Computed properties of LiYAuAl (F-43m)

The starting structure is a calculated one from the Open Quantum Materials Database.

Method
We optimised the atoms and lattice with plane-wave r2SCAN in VASP, keeping the symmetry. We then ran the hybrid HSE06 (VASP) on the result. For comparison we relaxed it with PBEsol (Quantum ESPRESSO).

Computing times, on virtual CPUs of a shared Intel Xeon server
Method | k-points | One run
r2SCAN (VASP) | 8×8×8 | not given
PBEsol (Quantum ESPRESSO) | 8×8×8 | 88 s on 1 CPU
MS2 (GPAW) | 8×8×8 | not given
MS-B86bl (VASP) | 8×8×8 | not given
HSE06 (VASP) | 4×4×4 | not given
M06-SX (VASP) | 4×4×4 | not given
RPA@r2SCAN (VASP) | n/a | not given
One run is the wall time to compute the 4-atom cell from scratch, at fixed geometry with those k-points, plus any analysis of its bands, orbitals and charges, which differs between methods. The RPA's time for a cell covers about twenty starts of its program, on the primitive cell and several k-meshes, which count as one run.

A mobility here is the drift mobility that phonons alone allow, with no impurities, defects or alloy disorder; a Hall mobility can be 0.6 to 2 times that. It is from the Boltzmann equation at the r2SCAN geometry, with bands fitted to a separate HSE06 run and spin–orbit coupling added. The phonons and couplings are PBEsol's, as the program for them takes no meta-GGA. The phonons are adjusted to match the speeds of sound and zone-centre vibrations of r2SCAN (VASP), and PBEsol's permittivity is lowered by a rule tuned to measured ones. In tests with r2SCAN the mobility was 0.7 to 1.2 times the highest measured one for the purest crystals (Si, Ge, GaAs and InP). Across 33 crystals this ratio was typically 1.3, as it was with PBEsol, and between 0.8 and 5 in four cases out of five. A change of under about 10% can be numerical.

Structure
Cubic, F-43m (No. 216), with a = 6.658 Å
Li 4a (0, 0, 0)
Al 4d (1/4, 1/4, 3/4)
Y 4c (1/4, 1/4, 1/4)
Au 4b (0, 0, 1/2)

Stability
At 0 K, r2SCAN finds no imaginary vibration at the zone centre. The RPA's numerical error is about 5 meV per atom in a crystal with a clear gap and 15 in one without, or at times three times that, so it doesn't resolve smaller differences. In RPA@r2SCAN (VASP), at the r2SCAN geometry, this crystal's formation energy from the elements is −0.642 eV/atom.

Properties
Method | Band gap (eV) | Formation energy (eV/atom) | Volume per atom (Å³) | Electron mobility at 300 K (mean over directions), in cm²/(V s)
r2SCAN | 0.34 | −0.690 | 18.45 | 137
HSE06 | 0.43 | n/a | n/a | n/a
PBEsol | 0.29 | −0.648 | 18.05 | n/a

In r2SCAN the gap is indirect; the valence edge is mainly Y d and Au p; the conduction edge is mainly Y d and Au d.